Relaxed structures: ZnSiP2

A uniaxial stress strained ZnSiP2 along [100]. Positive strain is tensile. The atoms and the rest of the lattice relaxed, so that the only stress is the imposed one.

ZnSiP2 (I-42d), relaxed in HSEsol (VASP):
{"group": "I-42d", "cell": {"a": 5.354, "c": 10.404}, "sites": [["P", "8d", 0.232, 0.75, 0.625], ["Si", "4b", 0, 0, 0.5], ["Zn", "4a", 0, 0, 0]]}

ZnSiP2 (I-42d), -0.8% uniaxial strain along [100], relaxed in r2SCAN (VASP):
{"group": "I2_12_12_1", "cell": {"a": 5.33, "b": 5.385, "c": 10.483}, "sites": [["P", "4a", 0.2333, 0, 0.25], ["P", "4b", 0.25, 0.4825, 0], ["Si", "4c", 0, 0.25, 0.1252], ["Zn", "4c", 0, 0.25, 0.6248]]}

ZnSiP2 (I-42d), -0.8% uniaxial strain along [100], relaxed in PBEsol (VASP):
{"group": "I2_12_12_1", "cell": {"a": 5.313, "b": 5.368, "c": 10.477}, "sites": [["P", "4a", 0.2358, 0, 0.25], ["P", "4b", 0.25, 0.485, 0], ["Si", "4c", 0, 0.25, 0.1252], ["Zn", "4c", 0, 0.25, 0.6248]]}

ZnSiP2 (I-42d), -0.8% uniaxial strain along [100], relaxed in HSE06 (VASP):
{"group": "I2_12_12_1", "cell": {"a": 5.354, "b": 5.409, "c": 10.486}, "sites": [["P", "4a", 0.2304, 0, 0.25], ["P", "4b", 0.25, 0.4795, 0], ["Si", "4c", 0, 0.25, 0.1252], ["Zn", "4c", 0, 0.25, 0.6247]]}

ZnSiP2 (I-42d), +0.8% uniaxial strain along [100], relaxed in r2SCAN (VASP):
{"group": "I2_12_12_1", "cell": {"a": 5.361, "b": 5.416, "c": 10.428}, "sites": [["P", "4a", 0.2328, 0.5, 0.25], ["P", "4b", 0.25, 0.018, 0], ["Si", "4c", 0, 0.25, 0.1252], ["Zn", "4c", 0, 0.25, 0.6248]]}

ZnSiP2 (I-42d), +0.8% uniaxial strain along [100], relaxed in PBEsol (VASP):
{"group": "I2_12_12_1", "cell": {"a": 5.344, "b": 5.399, "c": 10.419}, "sites": [["P", "4a", 0.2354, 0.5, 0.25], ["P", "4b", 0.25, 0.0155, 0], ["Si", "4c", 0, 0.25, 0.1252], ["Zn", "4c", 0, 0.25, 0.6248]]}

ZnSiP2 (I-42d), +0.8% uniaxial strain along [100], relaxed in HSE06 (VASP):
{"group": "I2_12_12_1", "cell": {"a": 5.387, "b": 5.44, "c": 10.429}, "sites": [["P", "4a", 0.2298, 0.5, 0.25], ["P", "4b", 0.25, 0.021, 0], ["Si", "4c", 0, 0.25, 0.1252], ["Zn", "4c", 0, 0.25, 0.6247]]}

ZnSiP2 (I-42d), +1.6% uniaxial strain along [100], relaxed in r2SCAN (VASP):
{"group": "I2_12_12_1", "cell": {"a": 5.35, "b": 5.459, "c": 10.402}, "sites": [["P", "4a", 0.233, 0.5, 0.25], ["P", "4b", 0.25, 0.0186, 0], ["Si", "4c", 0, 0.25, 0.1253], ["Zn", "4c", 0, 0.25, 0.6245]]}

ZnSiP2 (I-42d), +1.6% uniaxial strain along [100], relaxed in PBEsol (VASP):
{"group": "I2_12_12_1", "cell": {"a": 5.333, "b": 5.441, "c": 10.39}, "sites": [["P", "4a", 0.2356, 0.5, 0.25], ["P", "4b", 0.25, 0.0161, 0], ["Si", "4c", 0, 0.25, 0.1253], ["Zn", "4c", 0, 0.25, 0.6245]]}

ZnSiP2 (I-42d), +1.6% uniaxial strain along [100], relaxed in HSEsol (VASP):
{"group": "I2_12_12_1", "cell": {"a": 5.332, "b": 5.44, "c": 10.347}, "sites": [["P", "4a", 0.2323, 0.5, 0.25], ["P", "4b", 0.25, 0.0194, 0], ["Si", "4c", 0, 0.25, 0.1254], ["Zn", "4c", 0, 0.25, 0.6245]]}

ZnSiP2 (I-42d), +1.6% uniaxial strain along [100], relaxed in HSE06 (VASP):
{"group": "I2_12_12_1", "cell": {"a": 5.376, "b": 5.483, "c": 10.401}, "sites": [["P", "4a", 0.23, 0.5, 0.25], ["P", "4b", 0.25, 0.0217, 0], ["Si", "4c", 0, 0.25, 0.1253], ["Zn", "4c", 0, 0.25, 0.6245]]}

ZnSiP2 (I-42d), +1.6% uniaxial strain along [100], other dimensions held, relaxed in r2SCAN (VASP):
{"group": "I2_12_12_1", "cell": {"a": 5.373, "b": 5.459, "c": 10.456}, "sites": [["P", "4a", 0.2326, 0.5, 0.25], ["P", "4b", 0.25, 0.0187, 0], ["Si", "4c", 0, 0.25, 0.1252], ["Zn", "4c", 0, 0.25, 0.6246]]}

ZnSiP2 (I-42d), +1.6% uniaxial strain along [100], other dimensions held, relaxed in PBEsol (VASP):
{"group": "I2_12_12_1", "cell": {"a": 5.356, "b": 5.441, "c": 10.448}, "sites": [["P", "4a", 0.2351, 0.5, 0.25], ["P", "4b", 0.25, 0.0161, 0], ["Si", "4c", 0, 0.25, 0.1253], ["Zn", "4c", 0, 0.25, 0.6246]]}

ZnSiP2 (I-42d), +1.6% uniaxial strain along [100], other dimensions held, relaxed in HSE06 (VASP):
{"group": "I2_12_12_1", "cell": {"a": 5.397, "b": 5.483, "c": 10.456}, "sites": [["P", "4a", 0.2296, 0.5, 0.25], ["P", "4b", 0.25, 0.0217, 0], ["Si", "4c", 0, 0.25, 0.1253], ["Zn", "4c", 0, 0.25, 0.6246]]}
